Tetragonal Gd2PtCd2In6 from first principles

The starting structure is that of Nd2PdIn8 (P4/mmm), with Nd replaced by Gd, Pd replaced by Pt, and the In on one of its sites replaced by Cd.

Method
VASP relaxed the atoms and the lattice in PBE+U, with PBE PAW potentials (Cd, In_d, Gd, Pt), a 520 eV cutoff, Gaussian smearing of 0.1 eV, U = 6 eV on Gd f and 4×4×2 k-points along the computed cell's own vectors. The spins are collinear and spin–orbit coupling is left out, so no moment has an orbital part. An atom's moment is the part within a sphere round it, so the atoms' moments needn't add up to the cell's. In a test, a search of spin orders like the one below ended with antiparallel spins for three in four known antiferromagnets, and with parallel ones for seven in eight ferromagnets.

Computing times, on virtual CPUs of a shared Intel Xeon server
Method | k-points | Work | Runs | Total CPU time
PBE+U (VASP) | 4×4×2 | 1 cell of 22 atoms, relaxed | 8 | 26 h
A total includes any relaxation, mostly from another method's geometry, and further runs for band edges, spin states, other properties or references, whose cells and meshes can differ.

The PBE+U formation energy is against the pure elements, each relaxed by the same method, and has no fitted corrections. In a test on known compounds, such values lay typically 0.05 eV per atom from measured enthalpies, and over 0.18 in one case of ten. It doesn't show whether the crystal is stable against other compounds.

Structure
The crystal is tetragonal (P4/mmm). Its 22-atom cell in JSON:
{"lattice_angstrom": [[-4.7017, -4.7017, 0.0], [-4.7017, 4.7017, 0.0], [0.0, 0.0, -12.0709]], "species": ["Cd", "Cd", "Cd", "Cd", "In", "In", "In", "In", "In", "In", "In", "In", "In", "In", "In", "In", "Gd", "Gd", "Gd", "Gd", "Pt", "Pt"], "fractional": [[0.0, 0.0, 0.6905], [0.0, 0.0, 0.3095], [0.5, 0.5, 0.6905], [0.5, 0.5, 0.3095], [0.75, 0.25, 0.8726], [0.75, 0.75, 0.8726], [0.75, 0.25, 0.5], [0.75, 0.75, 0.5], [0.75, 0.25, 0.1274], [0.75, 0.75, 0.1274], [0.25, 0.75, 0.8726], [0.25, 0.25, 0.8726], [0.25, 0.75, 0.5], [0.25, 0.25, 0.5], [0.25, 0.75, 0.1274], [0.25, 0.25, 0.1274], [0.5, 0.0, 0.6917], [0.5, 0.0, 0.3083], [0.0, 0.5, 0.6917], [0.0, 0.5, 0.3083], [0.5, 0.0, 0.0], [0.0, 0.5, 0.0]]}

Spin moments in μB, in the same order of atoms:
PBE+U: 0.00 0.00 0.00 0.00 0.00 0.00 0.00 0.00 0.00 0.00 0.00 0.00 0.00 0.00 0.00 0.00 6.95 −6.95 −6.95 6.95 0.00 0.00

Results
Net spin moment of the 22-atom cell: PBE+U gives 0.00 μB
Formation energy: PBE+U gives −0.431 eV/atom
Volume: PBE+U gives 24.26 Å³ per atom

In PBE+U the state given has antiparallel spins that cancel, and no gap or one of under 0.1 eV. Its spins started with sizes of 7 μB on Gd. The cell was doubled to hold this order. The crystal was first relaxed from a start with parallel spins, and two other patterns of signs were then tried at that geometry. The lower lay 5 meV per atom of Gd below the first state, so it was relaxed in its turn and is the one given. The first had parallel spins, with a net moment of 28.65 μB for this cell. So small a difference leaves the true order open. The relaxation kept the symmetry of the atoms and their starting spins. Any distortions of under 0.02 Å were then averaged out.